WSnSSe3 (Cm)

This crystal was derived from TiSnSSe3 (Cm; itself made from SnSe2 by substitution) by replacing Ti by W.

r2SCAN+rVV10: meta-GGA DFT (VASP), gave the structure
rev-vdW-DF2: plane-wave DFT (VASP), relaxed for itself

Computing times, on virtual CPUs of a shared Intel Xeon server
Method | k-points | One run
r2SCAN+rVV10 (VASP) | 11×7×11 | 3 min on 8 CPUs
rev-vdW-DF2 (VASP) | 11×7×11 | 2.3 min on 6 CPUs
MVS (VASP) | 11×7×11 | 4.3 min on 4 CPUs
HSE06 (VASP) | 6×4×6 | 21 min on 16 CPUs
One run is the wall time to compute the 6-atom cell from scratch, at fixed geometry with those k-points, plus any analysis of its bands, orbitals and charges, which differs between methods.

A machine-learned potential finds that this structure, once disturbed, distorts and gains at least 33 meV per atom. The formation energy's elemental references include the S8 molecule. The density of states is a broadened average over interpolated bands, and can be 20% or more from the value at the Fermi level itself.

The crystal is monoclinic (Cm). Its primitive cell in JSON:
{"lattice_angstrom": [[0.0, -3.5613, 0.0], [-6.7655, 0.0, -0.1378], [-3.5611, 1.7807, -6.086]], "species": ["S", "W", "Se", "Se", "Se", "Sn"], "fractional": [[0.1149, 0.5365, 0.2298], [0.5167, 0.4784, 0.0333], [0.3716, 0.931, 0.7433], [0.6284, 0.0636, 0.2567], [0.8808, 0.4802, 0.7616], [0.9876, 0.0101, 0.9752]]}

Property | Method and value
Formation energy (eV/atom) | r2SCAN+rVV10 gives −0.384, rev-vdW-DF2 gives −0.341
Volume per atom (Å³) | r2SCAN+rVV10 gives 24.15, rev-vdW-DF2 gives 24.00
Density of states at E_F (states/eV per atom) | r2SCAN+rVV10 gives 0.25, rev-vdW-DF2 gives 0.31

It has no band gap in r2SCAN+rVV10, and the states at the Fermi level are mainly W d and Se p.